Crystal record: In2Ga4PSb3As2 (Pm)

In2Ga4PSb3As2 was derived from In2Ga4PAs5 (Pm; itself made from GaAs by substitution) by replacing 60% of the As by Sb in an ordered pattern.

How was it computed?
The geometry is from PBE (VASP, 450 eV cutoff) under symmetry constraints. Values from the machine-learned potential SevenNet-l3i5 follow a separate relaxation.

Computing times, on virtual CPUs of a shared server
Method | k-points | One run
PBE (VASP) | 4×6×3 | 3.1 min on 4 CPUs
SevenNet-l3i5 | n/a | 1 s on 1 CPU
One run is the wall time to compute the 12-atom cell from scratch, at fixed geometry with those k-points, plus any analysis of its bands, orbitals and charges, which differs between methods.

The formation energy's elemental references include orthorhombic P.

Where are the atoms?
data_In2Ga4PSb3As2
_symmetry_space_group_name_H-M 'Pm'
_symmetry_Int_Tables_number 6
_cell_length_a 7.471
_cell_length_b 4.303
_cell_length_c 10.536
_cell_angle_alpha 90
_cell_angle_beta 90.17
_cell_angle_gamma 90
loop_
_atom_site_label
_atom_site_fract_x
_atom_site_fract_y
_atom_site_fract_z
P1 0.9855 0 0.7624
Ga1 0.0012 0 0.9932
Ga2 0.4906 0.5 0.9983
Ga3 0.6894 0 0.6647
Ga4 0.8233 0.5 0.3381
Sb1 0.5146 0.5 0.7473
As1 0.6836 0 0.422
Sb2 0.8286 0.5 0.085
Sb3 0.1559 0.5 0.4173
As2 0.3297 0 0.066
In1 0.1468 0.5 0.6832
In2 0.3509 0 0.3224

What does the calculation predict?
Formation energy (eV/atom): PBE gives −0.187, SevenNet-l3i5 gives −0.206
Volume per atom (Å³): PBE gives 28.23, SevenNet-l3i5 gives 28.11
Bulk modulus (GPa): SevenNet-l3i5 gives 46

It has no band gap in PBE.

What is known of its stability?
At 0 K, SevenNet-l3i5 finds no imaginary vibration in a supercell of 24 atoms. Its PBE energy of mixing from In2Ga4PAs5 and In2Ga4PSb5 in the Pm structure is +27 meV/atom.